Monoclinic Hf3Ta3Pt2Si8 from first principles

This crystal was built from Hf3Ti3Pt2Si8 (Pm; itself made from TiSi by substitution) by replacing Ti by Ta.

Method
r2SCAN: meta-GGA DFT (VASP), gave the structure
PBEsol: plane-wave DFT (VASP), relaxed for itself
PET-MAD-S 1.6: machine-learned potential, relaxed for itself

Computing times, on virtual CPUs of a shared Intel Xeon server
Method | k-points | One run
r2SCAN (VASP) | 5×8×3 | not given
r2SCAN (GPAW) | 5×8×3 | 5.7 min on 8 CPUs
PBEsol (VASP) | 5×8×3 | not given
rSCAN (VASP) | 5×8×3 | not given
PET-MAD-S 1.6 | n/a | under 1 s on 1 CPU
One run is the wall time to compute the 16-atom cell from scratch, at fixed geometry with those k-points, plus any analysis of its bands, orbitals and charges, which differs between methods.

The density of states is a broadened average over interpolated bands, and can be 20% or more from the value at the Fermi level itself.

Structure
The crystal is monoclinic, Pm (No. 6), with a = 6.703 Å, b = 3.742 Å, c = 10.053 Å, β = 95.8°. Its sites are Si 1a (0.524, 0, 0.5738), 1b (0.500, 1/2, 0.9506), 1b (0.973, 1/2, 0.8177), 1a (0.037, 0, 0.6847), 1a (0.590, 0, 0.0952), 1b (0.421, 1/2, 0.4281), 1b (0.880, 1/2, 0.2888), 1a (0.054, 0, 0.1647); Ta 1a (0.682, 0, 0.8202), 1a (0.227, 0, 0.9375), 1b (0.326, 1/2, 0.1772); Hf 1b (0.326, 1/2, 0.6948), 1b (0.806, 1/2, 0.5620), 1a (0.121, 0, 0.4283); Pt 1a (0.643, 0, 0.3351), 1b (0.893, 1/2, 0.0414).

Properties
Method | Formation energy (eV/atom) | Volume per atom (Å³) | Bulk modulus (GPa) | Density of states within 0.4 eV of E_F (states/eV per atom)
r2SCAN | −0.520 | 15.68 | n/a | 0.39
PBEsol | −0.583 | 15.49 | n/a | 0.41
PET-MAD-S 1.6 | −0.534 | 15.71 | 140 | n/a

It has no band gap in r2SCAN, and the states at the Fermi level are mainly Ta d and Hf d.

Stability
At 0 K, PET-MAD-S 1.6 finds no imaginary vibration in a supercell of 64 atoms.